Relaxed structures: Hf3ZrO8

Biaxial strain was applied to Hf3ZrO8 in the (100) plane. Positive strain is tensile. Indices refer to the conventional cell of the ordered crystal (Amm2). On the tetragonal axes of the simpler crystal in which Zr and Hf aren't told apart, (100) is of the type {100}. The atoms and the rest of the lattice relaxed, so that the only stress is the imposed one.

Hf3ZrO8 (Amm2), -0.8% biaxial strain in the (100) plane, relaxed in r2SCAN (VASP):
{"group": "Amm2", "cell": {"a": 3.596, "b": 7.082, "c": 10.291}, "sites": [["Hf", "2b", 0.5, 0, 0.5013], ["Hf", "4d", 0, 0.2495, 0.2494], ["O", "2a", 0, 0, 0.1015], ["O", "2a", 0, 0, 0.3499], ["O", "2a", 0, 0, 0.5989], ["O", "2a", 0, 0, 0.8494], ["O", "4e", 0.5, 0.2473, 0.6511], ["O", "4e", 0.5, 0.2481, 0.3992], ["Zr", "2b", 0.5, 0, 0.9998]]}

Hf3ZrO8 (Amm2), -0.8% biaxial strain in the (100) plane, relaxed in PBEsol (Quantum ESPRESSO):
{"group": "Amm2", "cell": {"a": 3.593, "b": 7.081, "c": 10.224}, "sites": [["Hf", "2b", 0.5, 0, 0.501], ["Hf", "4d", 0, 0.2499, 0.2495], ["O", "2a", 0, 0, 0.1034], ["O", "2a", 0, 0, 0.3534], ["O", "2a", 0, 0, 0.6023], ["O", "2a", 0, 0, 0.8527], ["O", "4e", 0.5, 0.2482, 0.6478], ["O", "4e", 0.5, 0.2492, 0.3964], ["Zr", "2b", 0.5, 0, 0.9998]]}

Hf3ZrO8 (Amm2), +0.8% biaxial strain in the (100) plane, relaxed in r2SCAN (VASP):
{"group": "Amm2", "cell": {"a": 3.551, "b": 7.196, "c": 10.457}, "sites": [["Hf", "2b", 0.5, 0, 0.5], ["Hf", "4d", 0, 0.2495, 0.2506], ["O", "2a", 0, 0, 0.0995], ["O", "2a", 0, 0, 0.3466], ["O", "2a", 0, 0, 0.5966], ["O", "2a", 0, 0, 0.8461], ["O", "4e", 0.5, 0.2475, 0.6532], ["O", "4e", 0.5, 0.2481, 0.4024], ["Zr", "2b", 0.5, 0, 0.999]]}

Hf3ZrO8 (Amm2), +0.8% biaxial strain in the (100) plane, relaxed in PBEsol (Quantum ESPRESSO):
{"group": "Amm2", "cell": {"a": 3.548, "b": 7.196, "c": 10.389}, "sites": [["Hf", "2b", 0.5, 0, 0.4999], ["Hf", "4d", 0, 0.25, 0.2506], ["O", "2a", 0, 0, 0.1012], ["O", "2a", 0, 0, 0.3496], ["O", "2a", 0, 0, 0.6001], ["O", "2a", 0, 0, 0.8491], ["O", "4e", 0.5, 0.2483, 0.6499], ["O", "4e", 0.5, 0.2492, 0.4], ["Zr", "2b", 0.5, 0, 0.9991]]}

Hf3ZrO8 (Amm2), +1.6% biaxial strain in the (100) plane, relaxed in r2SCAN (VASP):
{"group": "Amm2", "cell": {"a": 3.529, "b": 7.253, "c": 10.54}, "sites": [["Hf", "2b", 0.5, 0, 0.4992], ["Hf", "4d", 0, 0.2496, 0.2514], ["O", "2a", 0, 0, 0.0983], ["O", "2a", 0, 0, 0.3451], ["O", "2a", 0, 0, 0.5953], ["O", "2a", 0, 0, 0.8446], ["O", "4e", 0.5, 0.2477, 0.6543], ["O", "4e", 0.5, 0.2481, 0.4038], ["Zr", "2b", 0.5, 0, 0.9984]]}

Hf3ZrO8 (Amm2), +1.6% biaxial strain in the (100) plane, relaxed in PBEsol (Quantum ESPRESSO):
{"group": "Amm2", "cell": {"a": 3.526, "b": 7.253, "c": 10.472}, "sites": [["Hf", "2b", 0.5, 0, 0.4992], ["Hf", "4d", 0, 0.2499, 0.7512], ["O", "2a", 0, 0, 0.1], ["O", "2a", 0, 0, 0.348], ["O", "2a", 0, 0, 0.5989], ["O", "2a", 0, 0, 0.8474], ["O", "4e", 0.5, 0.2485, 0.6511], ["O", "4e", 0.5, 0.2492, 0.4016], ["Zr", "2b", 0.5, 0, 0.9987]]}

Hf3ZrO8 (Amm2), +1.6% biaxial strain in the (100) plane, other dimensions held, relaxed in r2SCAN (VASP):
{"group": "Amm2", "cell": {"a": 3.573, "b": 7.253, "c": 10.54}, "sites": [["Hf", "2b", 0.5, 0, 0.4999], ["Hf", "4d", 0, 0.2495, 0.2508], ["O", "2a", 0, 0, 0.0972], ["O", "2a", 0, 0, 0.3444], ["O", "2a", 0, 0, 0.5944], ["O", "2a", 0, 0, 0.8441], ["O", "4e", 0.5, 0.2475, 0.6554], ["O", "4e", 0.5, 0.248, 0.4044], ["Zr", "2b", 0.5, 0, 0.9988]]}

Hf3ZrO8 (Amm2), +1.6% biaxial strain in the (100) plane, other dimensions held, relaxed in PBEsol (Quantum ESPRESSO):
{"group": "Amm2", "cell": {"a": 3.57, "b": 7.253, "c": 10.472}, "sites": [["Hf", "2b", 0.5, 0, 0.4998], ["Hf", "4d", 0, 0.25, 0.7507], ["O", "2a", 0, 0, 0.0989], ["O", "2a", 0, 0, 0.3474], ["O", "2a", 0, 0, 0.5978], ["O", "2a", 0, 0, 0.8469], ["O", "4e", 0.5, 0.2482, 0.6523], ["O", "4e", 0.5, 0.2491, 0.4021], ["Zr", "2b", 0.5, 0, 0.999]]}
